LaAlSi2O7 (C2/m)

LaAlSi2O7 was built from YScSi2O7 (C2; itself made from Sc2Si2O7 by substitution) by rearranging the Sc and Y atoms into a pattern of space group C2, then replacing Sc by Al, then replacing Y by La.

PBE: plane-wave DFT (VASP), gave the structure
SevenNet-0+D3(BJ): machine-learned potential, relaxed for itself

Computing times, on virtual CPUs of a shared server
Method | k-points | One run
PBE (VASP) | 4×4×4 | 5 min on 2 CPUs
SevenNet-0+D3(BJ) | n/a | under 1 s on 1 CPU
One run is the wall time to compute the 22-atom cell from scratch, at fixed geometry with those k-points, plus any analysis of its bands, orbitals and charges, which differs between methods.

{"space_group": "C2/m (No. 12)", "abc_angstrom": [10.443, 8.449, 6.821], "angles": [90, 120.02, 90], "sites": [["O", "8j", 0.116, 0.3409, 0.442], ["O", "8j", 0.3816, 0.3354, 0.1916], ["O", "4i", 0.1897, 0, 0.168], ["O", "4i", 0.1333, 0, 0.4942], ["O", "4i", 0.6304, 0, 0.0161], ["Si", "4i", 0.7981, 0, 0.0688], ["Si", "4i", 0.2799, 0, 0.46], ["Al", "4h", 0, 0.1943, 0.5], ["La", "4g", 0, 0.273, 0]]}

La has 8 O at 2.32 to 2.88 Å; Al has 6 O at 1.85 to 2.17 Å; Si has 4 O at 1.60 to 1.73 Å.

Method | Band gap (eV) | Formation energy (eV/atom) | Volume per atom (Å³)
PBE | 4.35 | −3.025 | 11.84
SevenNet-0+D3(BJ) | n/a | −3.133 | 11.52

In PBE the gap is direct; the valence edge is mainly O p; the conduction edge is mainly La f. The hybrid HSE06@PBE in the program GPAW has no result, as it didn't converge within the allowed steps.

At 0 K, SevenNet-0+D3(BJ) finds a vibration that is very soft or unstable.